Relaxed structures: NaYO2

A uniaxial stress strained NaYO2 along [11-20]. Positive strain is tensile. Indices refer to the conventional cell of the ordered crystal (P63/mmc). The atoms and the rest of the lattice relaxed, so that the only stress is the imposed one.

NaYO2 (P63/mmc), relaxed in LDA (VASP):
{"group": "P6_3/mmc", "cell": {"a": 3.345, "c": 11.023}, "sites": [["Na", "2c", "1/3", "2/3", 0.25], ["O", "4f", "1/3", "2/3", 0.6052], ["Y", "2a", 0, 0, 0]]}

NaYO2 (P63/mmc), relaxed in r2SCAN+SOC (our DFT code):
{"group": "P6_3/mmc", "cell": {"a": 3.391, "c": 11.256}, "sites": [["Na", "2c", "1/3", "2/3", 0.25], ["O", "4f", "1/3", "2/3", 0.6044], ["Y", "2a", 0, 0, 0]]}

NaYO2 (P63/mmc), relaxed in TM (VASP):
{"group": "P6_3/mmc", "cell": {"a": 3.389, "c": 11.201}, "sites": [["Na", "2c", "1/3", "2/3", 0.25], ["O", "4f", "1/3", "2/3", 0.6053], ["Y", "2a", 0, 0, 0]]}

NaYO2 (P63/mmc), relaxed in HSE06 (our DFT code):
{"group": "P6_3/mmc", "cell": {"a": 3.387, "c": 11.288}, "sites": [["Na", "2c", "1/3", "2/3", 0.25], ["O", "4f", "1/3", "2/3", 0.6035], ["Y", "2a", 0, 0, 0]]}

NaYO2 (P63/mmc), relaxed in BLYP (SIESTA):
{"group": "P6_3/mmc", "cell": {"a": 3.45, "c": 11.496}, "sites": [["Na", "2c", "1/3", "2/3", 0.25], ["O", "4f", "1/3", "2/3", 0.6038], ["Y", "2a", 0, 0, 0]]}

NaYO2 (P63/mmc), -2% uniaxial strain along [11-20], relaxed in r2SCAN (our DFT code):
{"group": "Cmcm", "cell": {"a": 3.323, "b": 5.906, "c": 11.287}, "sites": [["Na", "4c", 0, 0.3284, 0.25], ["O", "8f", 0, 0.3316, 0.6049], ["Y", "4a", 0, 0, 0]]}

NaYO2 (P63/mmc), -2% uniaxial strain along [11-20], relaxed in PBEsol (our DFT code):
{"group": "Cmcm", "cell": {"a": 3.309, "b": 5.88, "c": 11.268}, "sites": [["Na", "4c", 0, 0.3288, 0.25], ["O", "8f", 0, 0.3315, 0.6044], ["Y", "4a", 0, 0, 0]]}

NaYO2 (P63/mmc), -2% uniaxial strain along [11-20], relaxed in r2SCAN+SOC (our DFT code):
{"group": "Cmcm", "cell": {"a": 3.323, "b": 5.906, "c": 11.287}, "sites": [["Na", "4c", 0, 0.3284, 0.25], ["O", "8f", 0, 0.3316, 0.6049], ["Y", "4a", 0, 0, 0]]}

NaYO2 (P63/mmc), -2% uniaxial strain along [11-20], relaxed in HSE06 (our DFT code):
{"group": "Cmcm", "cell": {"a": 3.319, "b": 5.901, "c": 11.318}, "sites": [["Na", "4c", 0, 0.3271, 0.25], ["O", "8f", 0, 0.3317, 0.604], ["Y", "4a", 0, 0, 0]]}

NaYO2 (P63/mmc), -2% uniaxial strain along [11-20], relaxed in BLYP (SIESTA):
{"group": "Cmcm", "cell": {"a": 3.381, "b": 6.007, "c": 11.527}, "sites": [["Na", "4c", 0, 0.3289, 0.25], ["O", "8f", 0, 0.3319, 0.6043], ["Y", "4a", 0, 0, 0]]}

NaYO2 (P63/mmc), -1% uniaxial strain along [11-20], relaxed in r2SCAN (our DFT code):
{"group": "Cmcm", "cell": {"a": 3.357, "b": 5.89, "c": 11.27}, "sites": [["Na", "4c", 0, 0.3308, 0.25], ["O", "8f", 0, 0.3325, 0.6047], ["Y", "4a", 0, 0, 0]]}

NaYO2 (P63/mmc), -1% uniaxial strain along [11-20], relaxed in PBEsol (our DFT code):
{"group": "Cmcm", "cell": {"a": 3.343, "b": 5.864, "c": 11.251}, "sites": [["Na", "4c", 0, 0.331, 0.25], ["O", "8f", 0, 0.3325, 0.6041], ["Y", "4a", 0, 0, 0]]}

NaYO2 (P63/mmc), -1% uniaxial strain along [11-20], relaxed in r2SCAN+SOC (our DFT code):
{"group": "Cmcm", "cell": {"a": 3.357, "b": 5.89, "c": 11.27}, "sites": [["Na", "4c", 0, 0.3308, 0.25], ["O", "8f", 0, 0.3325, 0.6047], ["Y", "4a", 0, 0, 0]]}

NaYO2 (P63/mmc), -1% uniaxial strain along [11-20], relaxed in HSE06 (our DFT code):
{"group": "Cmcm", "cell": {"a": 3.353, "b": 5.883, "c": 11.302}, "sites": [["Na", "4c", 0, 0.3302, 0.25], ["O", "8f", 0, 0.3326, 0.6037], ["Y", "4a", 0, 0, 0]]}

NaYO2 (P63/mmc), -1% uniaxial strain along [11-20], relaxed in BLYP (SIESTA):
{"group": "Cmcm", "cell": {"a": 3.415, "b": 5.991, "c": 11.51}, "sites": [["Na", "4c", 0, 0.3314, 0.25], ["O", "8f", 0, 0.3326, 0.6041], ["Y", "4a", 0, 0, 0]]}

NaYO2 (P63/mmc), +1% uniaxial strain along [11-20], relaxed in r2SCAN (our DFT code):
{"group": "Cmcm", "cell": {"a": 3.425, "b": 5.857, "c": 11.243}, "sites": [["Na", "4c", 0, 0.3359, 0.75], ["O", "8f", 0, 0.3341, 0.1041], ["Y", "4a", 0, 0, 0]]}

NaYO2 (P63/mmc), +1% uniaxial strain along [11-20], relaxed in PBEsol (our DFT code):
{"group": "Cmcm", "cell": {"a": 3.41, "b": 5.832, "c": 11.223}, "sites": [["Na", "4c", 0, 0.3357, 0.75], ["O", "8f", 0, 0.3341, 0.1035], ["Y", "4a", 0, 0, 0]]}

NaYO2 (P63/mmc), +1% uniaxial strain along [11-20], relaxed in r2SCAN+SOC (our DFT code):
{"group": "Cmcm", "cell": {"a": 3.425, "b": 5.857, "c": 11.243}, "sites": [["Na", "4c", 0, 0.3359, 0.75], ["O", "8f", 0, 0.3341, 0.1041], ["Y", "4a", 0, 0, 0]]}

NaYO2 (P63/mmc), +1% uniaxial strain along [11-20], relaxed in TM (VASP):
{"group": "Cmcm", "cell": {"a": 3.423, "b": 5.861, "c": 11.191}, "sites": [["Na", "4c", 0, 0.3338, 0.75], ["O", "8f", 0, 0.3341, 0.105], ["Y", "4a", 0, 0, 0]]}

NaYO2 (P63/mmc), +1% uniaxial strain along [11-20], relaxed in HSE06 (our DFT code):
{"group": "Cmcm", "cell": {"a": 3.421, "b": 5.85, "c": 11.277}, "sites": [["Na", "4c", 0, 0.3365, 0.75], ["O", "8f", 0, 0.334, 0.1032], ["Y", "4a", 0, 0, 0]]}

NaYO2 (P63/mmc), +1% uniaxial strain along [11-20], relaxed in BLYP (SIESTA):
{"group": "Cmcm", "cell": {"a": 3.484, "b": 5.959, "c": 11.486}, "sites": [["Na", "4c", 0, 0.3354, 0.75], ["O", "8f", 0, 0.334, 0.1035], ["Y", "4a", 0, 0, 0]]}

NaYO2 (P63/mmc), +2% uniaxial strain along [11-20], relaxed in r2SCAN (our DFT code):
{"group": "Cmcm", "cell": {"a": 3.459, "b": 5.842, "c": 11.233}, "sites": [["Na", "4c", 0, 0.3386, 0.75], ["O", "8f", 0, 0.3348, 0.1038], ["Y", "4a", 0, 0, 0]]}

NaYO2 (P63/mmc), +2% uniaxial strain along [11-20], relaxed in PBEsol (our DFT code):
{"group": "Cmcm", "cell": {"a": 3.444, "b": 5.816, "c": 11.212}, "sites": [["Na", "4c", 0, 0.3382, 0.75], ["O", "8f", 0, 0.3349, 0.1032], ["Y", "4a", 0, 0, 0]]}

NaYO2 (P63/mmc), +2% uniaxial strain along [11-20], relaxed in LDA (VASP):
{"group": "Cmcm", "cell": {"a": 3.412, "b": 5.763, "c": 10.995}, "sites": [["Na", "4c", 0, 0.3375, 0.75], ["O", "8f", 0, 0.3351, 0.1046], ["Y", "4a", 0, 0, 0]]}

NaYO2 (P63/mmc), +2% uniaxial strain along [11-20], relaxed in r2SCAN+SOC (our DFT code):
{"group": "Cmcm", "cell": {"a": 3.459, "b": 5.842, "c": 11.233}, "sites": [["Na", "4c", 0, 0.3386, 0.75], ["O", "8f", 0, 0.3348, 0.1038], ["Y", "4a", 0, 0, 0]]}

NaYO2 (P63/mmc), +2% uniaxial strain along [11-20], relaxed in TM (VASP):
{"group": "Cmcm", "cell": {"a": 3.457, "b": 5.842, "c": 11.176}, "sites": [["Na", "4c", 0, 0.3403, 0.75], ["O", "8f", 0, 0.3346, 0.1047], ["Y", "4a", 0, 0, 0]]}

NaYO2 (P63/mmc), +2% uniaxial strain along [11-20], relaxed in HSE06 (our DFT code):
{"group": "Cmcm", "cell": {"a": 3.455, "b": 5.834, "c": 11.268}, "sites": [["Na", "4c", 0, 0.3397, 0.75], ["O", "8f", 0, 0.3347, 0.1029], ["Y", "4a", 0, 0, 0]]}

NaYO2 (P63/mmc), +2% uniaxial strain along [11-20], relaxed in BLYP (SIESTA):
{"group": "Cmcm", "cell": {"a": 3.519, "b": 5.943, "c": 11.477}, "sites": [["Na", "4c", 0, 0.3391, 0.75], ["O", "8f", 0, 0.3344, 0.1032], ["Y", "4a", 0, 0, 0]]}

NaYO2 (P63/mmc), +2% uniaxial strain along [11-20], other dimensions held, relaxed in r2SCAN (our DFT code):
{"group": "Cmcm", "cell": {"a": 3.459, "b": 5.874, "c": 11.257}, "sites": [["Na", "4c", 0, 0.338, 0.75], ["O", "8f", 0, 0.3344, 0.1034], ["Y", "4a", 0, 0, 0]]}

NaYO2 (P63/mmc), +2% uniaxial strain along [11-20], other dimensions held, relaxed in PBEsol (our DFT code):
{"group": "Cmcm", "cell": {"a": 3.444, "b": 5.848, "c": 11.236}, "sites": [["Na", "4c", 0, 0.3378, 0.75], ["O", "8f", 0, 0.3345, 0.1028], ["Y", "4a", 0, 0, 0]]}

NaYO2 (P63/mmc), +2% uniaxial strain along [11-20], other dimensions held, relaxed in r2SCAN+SOC (our DFT code):
{"group": "Cmcm", "cell": {"a": 3.459, "b": 5.874, "c": 11.256}, "sites": [["Na", "4c", 0, 0.338, 0.75], ["O", "8f", 0, 0.3344, 0.1034], ["Y", "4a", 0, 0, 0]]}

NaYO2 (P63/mmc), +2% uniaxial strain along [11-20], other dimensions held, relaxed in TM (VASP):
{"group": "Cmcm", "cell": {"a": 3.457, "b": 5.871, "c": 11.201}, "sites": [["Na", "4c", 0, 0.3342, 0.75], ["O", "8f", 0, 0.3346, 0.1043], ["Y", "4a", 0, 0, 0]]}

NaYO2 (P63/mmc), +2% uniaxial strain along [11-20], other dimensions held, relaxed in HSE06 (our DFT code):
{"group": "Cmcm", "cell": {"a": 3.455, "b": 5.866, "c": 11.288}, "sites": [["Na", "4c", 0, 0.339, 0.75], ["O", "8f", 0, 0.3343, 0.1025], ["Y", "4a", 0, 0, 0]]}

NaYO2 (P63/mmc), +2% uniaxial strain along [11-20], other dimensions held, relaxed in BLYP (SIESTA):
{"group": "Cmcm", "cell": {"a": 3.519, "b": 5.975, "c": 11.496}, "sites": [["Na", "4c", 0, 0.3389, 0.75], ["O", "8f", 0, 0.3341, 0.1029], ["Y", "4a", 0, 0, 0]]}
